Crystal record: TaMnRuAl (F-43m)

TaMnRuAl was modelled from TaMnIrAl (F-43m; itself made from TaOs2Al by substitution) by replacing Ir by Ru.

Method
We optimised the atoms and lattice with plane-wave LDA in GPAW, keeping the symmetry. We then ran r2SCAN (VASP) on the result. For comparison we relaxed it with the machine-learned potential SevenNet-0 and RPBE (VASP).

Computing times, on virtual CPUs of a shared server
Method | k-points | One run
LDA (GPAW) | 11×11×11 | 2.6 min on 2 CPUs
RPBE (VASP) | 11×11×11 | not given
r2SCAN (VASP) | 11×11×11 | not given
SevenNet-0 | n/a | under 1 s on 1 CPU
One run is the wall time to compute the 4-atom cell from scratch, at fixed geometry with those k-points, plus any analysis of its bands, orbitals and charges, which differs between methods.

The density of states is a broadened average over interpolated bands, and can be 20% or more from the value at the Fermi level itself. The formation energy's elemental references include antiferromagnetic fcc Mn. The Fermi velocity is from interpolated bands, which at times puts it 10 to 20% too low. Bulk TaMnRuAl was computed with parallel spins. At its relaxed geometry under LDA, one antiparallel start ends within 15 meV per magnetic atom, so the true order is left open.

Properties
Property | LDA | SevenNet-0 | r2SCAN | RPBE
Formation energy (eV/atom) | −0.440 | −0.554 | n/a | −0.459
Spin moment per atom (μB) | 0.20 | n/a | 0.25 | 0.24
Volume per atom (Å³) | 13.42 | 14.21 | n/a | 14.42
Bulk modulus (GPa) | n/a | 197 | n/a | n/a
Density of states at E_F (states/eV per atom) | 0.88 | n/a | 0.73 | 0.85
Mean Fermi velocity (10⁵ m/s) | 2.4 | n/a | 2.3 | 2.0

It has no band gap in LDA, and the states at the Fermi level are mainly Mn d and Ru d.

Stability
At 0 K, SevenNet-0 finds no imaginary vibration in a supercell of 32 atoms.

Structure
Cubic, F-43m (No. 216), with a = 5.989 Å
Al 4b (0, 0, 1/2)
Mn 4d (1/4, 1/4, 3/4)
Ta 4a (0, 0, 0)
Ru 4c (1/4, 1/4, 1/4)